Relaxed structures: CrSi

In CrSi, every Cr atom was replaced by V or W. Each began in the structure of CrSi, and the atoms and the lattice relaxed within its symmetry.

CrSi (P213), relaxed in r2SCAN (VASP):
{"group": "P2_13", "cell": {"a": 4.558}, "sites": [["Cr", "4a", 0.1126, 0.1126, 0.1126], ["Si", "4a", 0.0982, 0.5982, 0.9018]]}

CrSi (P213), relaxed in OFR2 (VASP):
{"group": "P2_13", "cell": {"a": 4.549}, "sites": [["Cr", "4a", 0.1123, 0.1123, 0.1123], ["Si", "4a", 0.0978, 0.5978, 0.9022]]}

WSi (P213), relaxed in r2SCAN (VASP):
{"group": "P2_13", "cell": {"a": 4.862}, "sites": [["Si", "4a", 0.0977, 0.5977, 0.9023], ["W", "4a", 0.1134, 0.1134, 0.1134]]}

WSi (P213), relaxed in PBEsol (VASP):
{"group": "P2_13", "cell": {"a": 4.849}, "sites": [["Si", "4a", 0.0978, 0.5978, 0.9022], ["W", "4a", 0.1125, 0.1125, 0.1125]]}

WSi (P213), relaxed in OFR2 (VASP):
{"group": "P2_13", "cell": {"a": 4.851}, "sites": [["Si", "4a", 0.0976, 0.5976, 0.9024], ["W", "4a", 0.1129, 0.1129, 0.1129]]}

WSi (P213), held on the lattice of CrSi, relaxed in r2SCAN (VASP):
{"group": "P2_13", "cell": {"a": 4.558}, "sites": [["Si", "4a", 0.0987, 0.5987, 0.9013], ["W", "4a", 0.1087, 0.1087, 0.1087]]}

WSi (P213), held on the lattice of CrSi, relaxed in PBEsol (VASP):
{"group": "P2_13", "cell": {"a": 4.547}, "sites": [["Si", "4a", 0.0986, 0.5986, 0.9014], ["W", "4a", 0.1083, 0.1083, 0.1083]]}

WSi (P213), held on the lattice of CrSi, relaxed in OFR2 (VASP):
{"group": "P2_13", "cell": {"a": 4.549}, "sites": [["Si", "4a", 0.0986, 0.5986, 0.9014], ["W", "4a", 0.1084, 0.1084, 0.1084]]}
